Relaxed structures: AgAlO2

One point defect at a time was put into AgAlO2: O vacancy; Ag vacancy. The perfect cell has 28 atoms. Its lattice was held, and the atoms relaxed.

A neutral O vacancy in AgAlO2 (R-3m), 28-atom cell, relaxed in r2SCAN (VASP):
{"group": "R3", "cell": {"a": 7.618, "c": 18.38}, "sites": [["Ag", "3a", 0, 0, 0.7424], ["Ag", "9b", 0.0517, 0.2427, 0.3809], ["Ag", "9b", 0.144, 0.7185, 0.7116], ["Al", "3a", 0, 0, 0.2133], ["Al", "9b", 0.0516, 0.2529, 0.8812], ["Al", "9b", 0.1429, 0.7095, 0.2143], ["O", "3a", 0, 0, 0.6], ["O", "9b", 0.0423, 0.2354, 0.4954], ["O", "9b", 0.0522, 0.2379, 0.2665], ["O", "9b", 0.1438, 0.713, 0.8288], ["O", "9b", 0.1531, 0.7129, 0.5931]]}

A neutral O vacancy in AgAlO2 (R-3m), 28-atom cell, relaxed in PBE (VASP):
{"group": "R3", "cell": {"a": 7.719, "c": 18.516}, "sites": [["Ag", "3a", 0, 0, 0.8869], ["Ag", "9b", 0.0521, 0.2433, 0.5237], ["Ag", "9b", 0.1441, 0.7187, 0.8545], ["Al", "3a", 0, 0, 0.3561], ["Al", "9b", 0.052, 0.2537, 0.0244], ["Al", "9b", 0.143, 0.7092, 0.3569], ["O", "3a", 0, 0, 0.7418], ["O", "9b", 0.0424, 0.2363, 0.638], ["O", "9b", 0.0525, 0.238, 0.4093], ["O", "9b", 0.1437, 0.713, 0.9718], ["O", "9b", 0.1535, 0.7131, 0.7358]]}

A neutral Ag vacancy in AgAlO2 (R-3m), 28-atom cell, spin-polarized, relaxed in r2SCAN (VASP):
{"group": "R-3", "cell": {"a": 7.618, "c": 18.38}, "sites": [["Ag", "18f", 0.0516, 0.2451, 0.666], ["Al", "3b", 0, 0, 0.5], ["Al", "18f", 0.0477, 0.2334, 0.1652], ["O", "6c", 0, 0, 0.1169], ["O", "18f", 0.0453, 0.2378, 0.552], ["O", "18f", 0.0492, 0.2419, 0.7797]]}

A neutral Ag vacancy in AgAlO2 (R-3m), 28-atom cell, spin-polarized, relaxed in PBE (VASP):
{"group": "R-3", "cell": {"a": 7.719, "c": 18.516}, "sites": [["Ag", "18f", 0.0508, 0.2445, 0.6659], ["Al", "3b", 0, 0, 0.5], ["Al", "18f", 0.0477, 0.2332, 0.1654], ["O", "6c", 0, 0, 0.1176], ["O", "18f", 0.0453, 0.2379, 0.5519], ["O", "18f", 0.0495, 0.2427, 0.7796]]}
